Relaxed structures: InGaSeTe

A uniaxial stress strained InGaSeTe along [100]. Positive strain is tensile. Indices refer to the conventional cell of the ordered crystal (Fmmm). On the tetragonal axes of the simpler crystal in which Se and Te aren't told apart, [100] is of the type <001>. The atoms and the rest of the lattice relaxed, so that the only stress is the imposed one.

InGaSeTe (Fmmm), unstable to distortion according to a learned potential, relaxed in PBE (Quantum ESPRESSO):
{"group": "Fmmm", "cell": {"a": 6.64, "b": 11.755, "c": 11.995}, "sites": [["Ga", "8g", 0.2374, 0, 0.5], ["In", "8f", 0.25, 0.25, 0.25], ["Se", "8i", 0, 0, 0.3416], ["Te", "8h", 0, 0.1728, 0]]}

InGaSeTe (Fmmm), +1.2% uniaxial strain along [100], relaxed in PBE (Quantum ESPRESSO) (doubtful):
{"group": "Fmmm", "cell": {"a": 6.72, "b": 11.711, "c": 11.938}, "sites": [["Ga", "8g", 0.237, 0, 0.5], ["In", "8f", 0.25, 0.25, 0.25], ["Se", "8i", 0, 0, 0.3417], ["Te", "8h", 0, 0.1724, 0]]}

InGaSeTe (Fmmm), +2.4% uniaxial strain along [100], relaxed in PBE (Quantum ESPRESSO):
{"group": "Fmmm", "cell": {"a": 6.8, "b": 11.687, "c": 11.909}, "sites": [["Ga", "8g", 0.2368, 0, 0.5], ["In", "8f", 0.25, 0.25, 0.25], ["Se", "8i", 0, 0, 0.342], ["Te", "8h", 0, 0.1719, 0]]}

InGaSeTe (Fmmm), +3.6% uniaxial strain along [100], relaxed in PBE (Quantum ESPRESSO):
{"group": "Fmmm", "cell": {"a": 6.879, "b": 11.682, "c": 11.873}, "sites": [["Ga", "8g", 0.2365, 0, 0.5], ["In", "8f", 0.25, 0.25, 0.25], ["Se", "8i", 0, 0, 0.3424], ["Te", "8h", 0, 0.1711, 0]]}

InGaSeTe (Fmmm), +3.6% uniaxial strain along [100], other dimensions held, relaxed in PBE (Quantum ESPRESSO):
{"group": "Fmmm", "cell": {"a": 6.879, "b": 11.758, "c": 11.995}, "sites": [["Ga", "8g", 0.2365, 0, 0.5], ["In", "8f", 0.25, 0.25, 0.25], ["Se", "8i", 0, 0, 0.3439], ["Te", "8h", 0, 0.1703, 0]]}
